Tetragonal NbPd5Zn from first principles

The starting structure is a calculated one from the Alexandria database (agm005804343).

Method
The geometry is from r2SCAN (our DFT code, 500 eV cutoff) under symmetry constraints. Values from the hybrid HSE06 (our DFT code) and PBEsol (our DFT code) follow a separate relaxation.

Computing times, on virtual CPUs of a shared AMD EPYC server
Method | k-points | One run
r2SCAN (our DFT code) | 9×9×5 | 48 s on 1 CPU
PBEsol (our DFT code) | 9×9×5 | 26 s on 1 CPU
TPSS (VASP) | 9×9×5 | not given
HSE06 (our DFT code) | 7×7×4 | 33 s on 4 CPUs
One run is the wall time to compute the 7-atom cell from scratch, at fixed geometry with those k-points, plus any analysis of its bands, orbitals and charges, which differs between methods.

The resistivity is only the part that phonons cause in a perfect, ordered crystal, by the Boltzmann equation with harmonic phonons and no thermal expansion. In tests, half of 74 compounds measured 1.1 to 2 times r2SCAN's value, or 1.2 to 2.1 times PBEsol's, in part from their defects. A quarter measured more, carbides often several times as much, and a few about a third less than was computed. The mean over directions is the inverse of the mean conductivity, and is near a polycrystal's value. HSE06 tends to make a metal's bands too wide and its moments too large, so a GGA is often nearer to measurement.

Properties
Property | r2SCAN | HSE06 | PBEsol
Formation energy (eV/atom) | −0.425 | −0.535 | −0.407
Volume per atom (Å³) | 15.64 | 15.64 | 15.35
Resistivity from phonons at 300 K (mean over directions), in μΩ cm | 7.81 | n/a | 7.40
Bulk modulus (GPa) | n/a | 160 | 176

It has no band gap in r2SCAN, and the states at the Fermi level are mainly Nb d and Pd d. It has none in HSE06 either.

Stability
At 0 K, r2SCAN finds no imaginary vibration in a supercell of 126 atoms.

Structure
data_NbPd5Zn
_symmetry_space_group_name_H-M 'P4/mmm'
_symmetry_Int_Tables_number 123
_cell_length_a 3.981
_cell_length_b 3.981
_cell_length_c 6.911
_cell_angle_alpha 90
_cell_angle_beta 90
_cell_angle_gamma 90
loop_
_atom_site_label
_atom_site_fract_x
_atom_site_fract_y
_atom_site_fract_z
Zn1 0.5 0.5 0.5
Nb1 0 0 0
Pd1 0.5 0.5 0
Pd2 0 0.5 0.273